Relaxed structures: Nb4GeC2Sb

In Nb4GeC2Sb, one Ge atom in 4 was replaced by Al, Si or Ga. All runs used one cell of 32 atoms, in which the atoms and the lattice relaxed.

Nb4GeC2Sb (P-6m2), relaxed in PBEsol:
{"group": "P-6m2", "cell": {"a": 3.263, "c": 12.834}, "sites": [["C", "2i", "2/3", "1/3", 0.2417], ["Ge", "1a", 0, 0, 0], ["Nb", "2g", 0, 0, 0.3294], ["Nb", "2h", "1/3", "2/3", 0.1524], ["Sb", "1d", "1/3", "2/3", 0.5]]}

Nb4GeC2Sb (P-6m2), relaxed in r2SCAN+rVV10:
{"group": "P-6m2", "cell": {"a": 3.31, "c": 12.683}, "sites": [["C", "2i", "2/3", "1/3", 0.2414], ["Ge", "1a", 0, 0, 0], ["Nb", "2g", 0, 0, 0.3289], ["Nb", "2h", "1/3", "2/3", 0.1511], ["Sb", "1d", "1/3", "2/3", 0.5]]}

Nb4GeC2Sb (P-6m2), relaxed in HSE03:
{"group": "P-6m2", "cell": {"a": 3.295, "c": 12.709}, "sites": [["C", "2i", "2/3", "1/3", 0.2422], ["Ge", "1a", 0, 0, 0], ["Nb", "2g", 0, 0, 0.3286], ["Nb", "2h", "1/3", "2/3", 0.1529], ["Sb", "1d", "1/3", "2/3", 0.5]]}

Nb4GeC2Sb (P-6m2), relaxed in HSE06:
{"group": "P-6m2", "cell": {"a": 3.298, "c": 12.655}, "sites": [["C", "2i", "2/3", "1/3", 0.2424], ["Ge", "1a", 0, 0, 0], ["Nb", "2g", 0, 0, 0.3287], ["Nb", "2h", "1/3", "2/3", 0.153], ["Sb", "1d", "1/3", "2/3", 0.5]]}

Al substituting for Ge in Nb4GeC2Sb (P-6m2), 1 in 4, relaxed in r2SCAN:
{"group": "P-6m2", "cell": {"a": 6.572, "c": 12.984}, "sites": [["Al", "1a", 0, 0, 0], ["C", "2h", "1/3", "2/3", 0.2448], ["C", "6n", 0.3327, 0.1663, 0.2435], ["Ge", "3j", 0.0022, 0.5011, 0], ["Nb", "2g", 0, 0, 0.3306], ["Nb", "2i", "2/3", "1/3", 0.154], ["Nb", "6n", 0.1682, 0.3364, 0.1557], ["Nb", "6n", 0.5006, 0.0012, 0.3307], ["Sb", "1f", "2/3", "1/3", 0.5], ["Sb", "3k", 0.1672, 0.3343, 0.5]]}

Al substituting for Ge in Nb4GeC2Sb (P-6m2), 1 in 4, relaxed in PBEsol:
{"group": "P-6m2", "cell": {"a": 6.488, "c": 13.021}, "sites": [["Al", "1a", 0, 0, 0], ["C", "2h", "1/3", "2/3", 0.245], ["C", "6n", 0.333, 0.1665, 0.2434], ["Ge", "3j", 0.0029, 0.5015, 0], ["Nb", "2g", 0, 0, 0.3309], ["Nb", "2i", "2/3", "1/3", 0.1541], ["Nb", "6n", 0.1682, 0.3364, 0.1561], ["Nb", "6n", 0.5006, 0.0013, 0.3311], ["Sb", "1f", "2/3", "1/3", 0.5], ["Sb", "3k", 0.1671, 0.3342, 0.5]]}

Al substituting for Ge in Nb4GeC2Sb (P-6m2), 1 in 4, relaxed in r2SCAN+rVV10:
{"group": "P-6m2", "cell": {"a": 6.556, "c": 12.954}, "sites": [["Al", "1a", 0, 0, 0], ["C", "2h", "1/3", "2/3", 0.2447], ["C", "6n", 0.3327, 0.1663, 0.2435], ["Ge", "3j", 0.0021, 0.5011, 0], ["Nb", "2g", 0, 0, 0.3309], ["Nb", "2i", "2/3", "1/3", 0.1538], ["Nb", "6n", 0.1683, 0.3365, 0.1554], ["Nb", "6n", 0.5005, 0.0011, 0.3311], ["Sb", "1f", "2/3", "1/3", 0.5], ["Sb", "3k", 0.1671, 0.3343, 0.5]]}

Al substituting for Ge in Nb4GeC2Sb (P-6m2), 1 in 4, relaxed in HSE03:
{"group": "P-6m2", "cell": {"a": 6.522, "c": 12.992}, "sites": [["Al", "1a", 0, 0, 0], ["C", "2h", "1/3", "2/3", 0.2453], ["C", "6n", 0.3327, 0.1664, 0.2439], ["Ge", "3j", 0.0024, 0.5012, 0], ["Nb", "2g", 0, 0, 0.3306], ["Nb", "2i", "2/3", "1/3", 0.1552], ["Nb", "6n", 0.1683, 0.3365, 0.1568], ["Nb", "6n", 0.5005, 0.001, 0.3307], ["Sb", "1f", "2/3", "1/3", 0.5], ["Sb", "3k", 0.1672, 0.3343, 0.5]]}

Al substituting for Ge in Nb4GeC2Sb (P-6m2), 1 in 4, relaxed in HSE06:
{"group": "P-6m2", "cell": {"a": 6.521, "c": 12.968}, "sites": [["Al", "1a", 0, 0, 0], ["C", "2h", "1/3", "2/3", 0.2453], ["C", "6n", 0.3327, 0.1663, 0.244], ["Ge", "3j", 0.0023, 0.5012, 0], ["Nb", "2g", 0, 0, 0.3307], ["Nb", "2i", "2/3", "1/3", 0.1552], ["Nb", "6n", 0.1683, 0.3367, 0.1567], ["Nb", "6n", 0.5004, 0.0009, 0.3308], ["Sb", "1f", "2/3", "1/3", 0.5], ["Sb", "3k", 0.1672, 0.3344, 0.5]]}

Si substituting for Ge in Nb4GeC2Sb (P-6m2), 1 in 4, relaxed in r2SCAN:
{"group": "P-6m2", "cell": {"a": 6.631, "c": 12.691}, "sites": [["C", "2h", "1/3", "2/3", 0.2401], ["C", "6n", 0.3327, 0.1663, 0.2411], ["Ge", "3j", 0.501, 0.0019, 0], ["Nb", "2g", 0, 0, 0.3283], ["Nb", "2i", "2/3", "1/3", 0.1516], ["Nb", "6n", 0.0008, 0.5004, 0.3279], ["Nb", "6n", 0.1654, 0.3308, 0.1494], ["Sb", "1f", "2/3", "1/3", 0.5], ["Sb", "3k", 0.1668, 0.3337, 0.5], ["Si", "1a", 0, 0, 0]]}

Si substituting for Ge in Nb4GeC2Sb (P-6m2), 1 in 4, relaxed in PBEsol:
{"group": "P-6m2", "cell": {"a": 6.523, "c": 12.805}, "sites": [["C", "2h", "1/3", "2/3", 0.2403], ["C", "6n", 0.3326, 0.1663, 0.2413], ["Ge", "3j", 0.5011, 0.0023, 0], ["Nb", "2g", 0, 0, 0.3291], ["Nb", "2i", "2/3", "1/3", 0.1527], ["Nb", "6n", 0.0008, 0.5004, 0.3287], ["Nb", "6n", 0.1656, 0.3313, 0.1506], ["Sb", "1f", "2/3", "1/3", 0.5], ["Sb", "3k", 0.1668, 0.3336, 0.5], ["Si", "1a", 0, 0, 0]]}

Si substituting for Ge in Nb4GeC2Sb (P-6m2), 1 in 4, relaxed in r2SCAN+rVV10:
{"group": "P-6m2", "cell": {"a": 6.612, "c": 12.67}, "sites": [["C", "2h", "1/3", "2/3", 0.2401], ["C", "6n", 0.3327, 0.1663, 0.2411], ["Ge", "3j", 0.501, 0.0019, 0], ["Nb", "2g", 0, 0, 0.3287], ["Nb", "2i", "2/3", "1/3", 0.1514], ["Nb", "6n", 0.0008, 0.5004, 0.3283], ["Nb", "6n", 0.1655, 0.3309, 0.1493], ["Sb", "1f", "2/3", "1/3", 0.5], ["Sb", "3k", 0.1668, 0.3337, 0.5], ["Si", "1a", 0, 0, 0]]}

Si substituting for Ge in Nb4GeC2Sb (P-6m2), 1 in 4, relaxed in HSE03:
{"group": "P-6m2", "cell": {"a": 6.58, "c": 12.698}, "sites": [["C", "2h", "1/3", "2/3", 0.2406], ["C", "6n", 0.3326, 0.1663, 0.2416], ["Ge", "3j", 0.501, 0.0021, 0], ["Nb", "2g", 0, 0, 0.3282], ["Nb", "2i", "2/3", "1/3", 0.153], ["Nb", "6n", 0.0008, 0.5004, 0.3278], ["Nb", "6n", 0.1655, 0.331, 0.1508], ["Sb", "1f", "2/3", "1/3", 0.5], ["Sb", "3k", 0.1668, 0.3336, 0.5], ["Si", "1a", 0, 0, 0]]}

Si substituting for Ge in Nb4GeC2Sb (P-6m2), 1 in 4, relaxed in HSE06:
{"group": "P-6m2", "cell": {"a": 6.587, "c": 12.643}, "sites": [["C", "2h", "1/3", "2/3", 0.2408], ["C", "6n", 0.3326, 0.1663, 0.2419], ["Ge", "3j", 0.501, 0.0021, 0], ["Nb", "2g", 0, 0, 0.3286], ["Nb", "2i", "2/3", "1/3", 0.1532], ["Nb", "6n", 0.0008, 0.5004, 0.3282], ["Nb", "6n", 0.1655, 0.331, 0.151], ["Sb", "1f", "2/3", "1/3", 0.5], ["Sb", "3k", 0.1668, 0.3336, 0.5], ["Si", "1a", 0, 0, 0]]}

Ga substituting for Ge in Nb4GeC2Sb (P-6m2), 1 in 4, relaxed in r2SCAN:
{"group": "P-6m2", "cell": {"a": 6.59, "c": 12.895}, "sites": [["C", "2h", "1/3", "2/3", 0.2436], ["C", "6n", 0.3328, 0.1664, 0.2427], ["Ga", "1a", 0, 0, 0], ["Ge", "3j", 0.0027, 0.5013, 0], ["Nb", "2g", 0, 0, 0.3299], ["Nb", "2i", "2/3", "1/3", 0.153], ["Nb", "6n", 0.168, 0.3359, 0.1545], ["Nb", "6n", 0.5004, 0.0007, 0.33], ["Sb", "1f", "2/3", "1/3", 0.5], ["Sb", "3k", 0.1671, 0.3341, 0.5]]}

Ga substituting for Ge in Nb4GeC2Sb (P-6m2), 1 in 4, relaxed in PBEsol:
{"group": "P-6m2", "cell": {"a": 6.497, "c": 12.966}, "sites": [["C", "2h", "1/3", "2/3", 0.2439], ["C", "6n", 0.3331, 0.1665, 0.2428], ["Ga", "1a", 0, 0, 0], ["Ge", "3j", 0.0032, 0.5016, 0], ["Nb", "2g", 0, 0, 0.3304], ["Nb", "2i", "2/3", "1/3", 0.1535], ["Nb", "6n", 0.1678, 0.3356, 0.1551], ["Nb", "6n", 0.5004, 0.0009, 0.3306], ["Sb", "1f", "2/3", "1/3", 0.5], ["Sb", "3k", 0.167, 0.3341, 0.5]]}

Ga substituting for Ge in Nb4GeC2Sb (P-6m2), 1 in 4, relaxed in r2SCAN+rVV10:
{"group": "P-6m2", "cell": {"a": 6.576, "c": 12.859}, "sites": [["C", "2h", "1/3", "2/3", 0.2435], ["C", "6n", 0.3328, 0.1664, 0.2426], ["Ga", "1a", 0, 0, 0], ["Ge", "3j", 0.0024, 0.5012, 0], ["Nb", "2g", 0, 0, 0.3301], ["Nb", "2i", "2/3", "1/3", 0.1526], ["Nb", "6n", 0.168, 0.336, 0.1541], ["Nb", "6n", 0.5003, 0.0007, 0.3303], ["Sb", "1f", "2/3", "1/3", 0.5], ["Sb", "3k", 0.167, 0.334, 0.5]]}

Ga substituting for Ge in Nb4GeC2Sb (P-6m2), 1 in 4, relaxed in HSE03:
{"group": "P-6m2", "cell": {"a": 6.528, "c": 12.949}, "sites": [["C", "2h", "1/3", "2/3", 0.2445], ["C", "6n", 0.333, 0.1665, 0.2433], ["Ga", "1a", 0, 0, 0], ["Ge", "3j", 0.0031, 0.5016, 0], ["Nb", "2g", 0, 0, 0.3301], ["Nb", "2i", "2/3", "1/3", 0.1545], ["Nb", "6n", 0.168, 0.336, 0.1561], ["Nb", "6n", 0.5004, 0.0007, 0.3302], ["Sb", "1f", "2/3", "1/3", 0.5], ["Sb", "3k", 0.1671, 0.3342, 0.5]]}

Ga substituting for Ge in Nb4GeC2Sb (P-6m2), 1 in 4, relaxed in HSE06:
{"group": "P-6m2", "cell": {"a": 6.527, "c": 12.929}, "sites": [["C", "2h", "1/3", "2/3", 0.2446], ["C", "6n", 0.3329, 0.1665, 0.2435], ["Ga", "1a", 0, 0, 0], ["Ge", "3j", 0.0032, 0.5016, 0], ["Nb", "2g", 0, 0, 0.3303], ["Nb", "2i", "2/3", "1/3", 0.1546], ["Nb", "6n", 0.1681, 0.3361, 0.1562], ["Nb", "6n", 0.5003, 0.0006, 0.3304], ["Sb", "1f", "2/3", "1/3", 0.5], ["Sb", "3k", 0.1671, 0.3342, 0.5]]}
